Relaxed structures: Cr3Si

One point defect at a time was put into Cr3Si: Si vacancy; Cr-on-Si antisite. The perfect cell has 32 atoms. Its lattice was held, and the atoms relaxed.

A neutral Si vacancy in Cr3Si (Pm-3n), 32-atom cell, relaxed in r2SCAN (VASP):
{"group": "Im-3", "cell": {"a": 8.945}, "sites": [["Cr", "24g", 0, 0.244, 0.1218], ["Cr", "24g", 0, 0.2499, 0.3749], ["Si", "6b", 0, 0, 0.5], ["Si", "8c", 0.25, 0.25, 0.25]]}

A neutral Cr-on-Si antisite in Cr3Si (Pm-3n), 32-atom cell, relaxed in r2SCAN (VASP):
{"group": "Im-3", "cell": {"a": 8.945}, "sites": [["Cr", "2a", 0, 0, 0], ["Cr", "24g", 0, 0.2482, 0.3743], ["Cr", "24g", 0, 0.2501, 0.124], ["Si", "6b", 0, 0, 0.5], ["Si", "8c", 0.25, 0.25, 0.25]]}

A neutral Cr-on-Si antisite in Cr3Si (Pm-3n), 32-atom cell, relaxed in PBEsol (VASP):
{"group": "Im-3", "cell": {"a": 8.928}, "sites": [["Cr", "2a", 0, 0, 0], ["Cr", "24g", 0, 0.2483, 0.3744], ["Cr", "24g", 0, 0.2501, 0.1244], ["Si", "6b", 0, 0, 0.5], ["Si", "8c", 0.25, 0.25, 0.25]]}
